Relaxed structures: RhAl

Hydrostatic pressure was applied to RhAl. The atoms and the lattice relaxed at each pressure.

RhAl (Pm-3m), at 3 GPa, relaxed in r2SCAN (VASP):
{"group": "Pm-3m", "cell": {"a": 2.964}, "sites": [["Al", "1a", 0, 0, 0], ["Rh", "1b", 0.5, 0.5, 0.5]]}

RhAl (Pm-3m), at 3 GPa, relaxed in PBEsol (GPAW):
{"group": "Pm-3m", "cell": {"a": 2.968}, "sites": [["Al", "1a", 0, 0, 0], ["Rh", "1b", 0.5, 0.5, 0.5]]}

RhAl (Pm-3m), at 3 GPa, relaxed in rSCAN (GPAW):
{"group": "Pm-3m", "cell": {"a": 2.973}, "sites": [["Al", "1a", 0, 0, 0], ["Rh", "1b", 0.5, 0.5, 0.5]]}

RhAl (Pm-3m), at 3 GPa, relaxed in PBE (SIESTA):
{"group": "Pm-3m", "cell": {"a": 2.993}, "sites": [["Al", "1a", 0, 0, 0], ["Rh", "1b", 0.5, 0.5, 0.5]]}

RhAl (Pm-3m), at 6 GPa, relaxed in r2SCAN (VASP):
{"group": "Pm-3m", "cell": {"a": 2.952}, "sites": [["Al", "1a", 0, 0, 0], ["Rh", "1b", 0.5, 0.5, 0.5]]}

RhAl (Pm-3m), at 6 GPa, relaxed in PBEsol (GPAW):
{"group": "Pm-3m", "cell": {"a": 2.955}, "sites": [["Al", "1a", 0, 0, 0], ["Rh", "1b", 0.5, 0.5, 0.5]]}

RhAl (Pm-3m), at 6 GPa, relaxed in rSCAN (GPAW):
{"group": "Pm-3m", "cell": {"a": 2.96}, "sites": [["Al", "1a", 0, 0, 0], ["Rh", "1b", 0.5, 0.5, 0.5]]}

RhAl (Pm-3m), at 6 GPa, relaxed in PBE (SIESTA):
{"group": "Pm-3m", "cell": {"a": 2.978}, "sites": [["Al", "1a", 0, 0, 0], ["Rh", "1b", 0.5, 0.5, 0.5]]}

RhAl (Pm-3m), at 12 GPa, relaxed in r2SCAN (VASP):
{"group": "Pm-3m", "cell": {"a": 2.929}, "sites": [["Al", "1a", 0, 0, 0], ["Rh", "1b", 0.5, 0.5, 0.5]]}

RhAl (Pm-3m), at 12 GPa, relaxed in PBEsol (GPAW):
{"group": "Pm-3m", "cell": {"a": 2.931}, "sites": [["Al", "1a", 0, 0, 0], ["Rh", "1b", 0.5, 0.5, 0.5]]}

RhAl (Pm-3m), at 12 GPa, relaxed in rSCAN (GPAW):
{"group": "Pm-3m", "cell": {"a": 2.936}, "sites": [["Al", "1a", 0, 0, 0], ["Rh", "1b", 0.5, 0.5, 0.5]]}

RhAl (Pm-3m), at 12 GPa, relaxed in PBE (SIESTA):
{"group": "Pm-3m", "cell": {"a": 2.953}, "sites": [["Al", "1a", 0, 0, 0], ["Rh", "1b", 0.5, 0.5, 0.5]]}
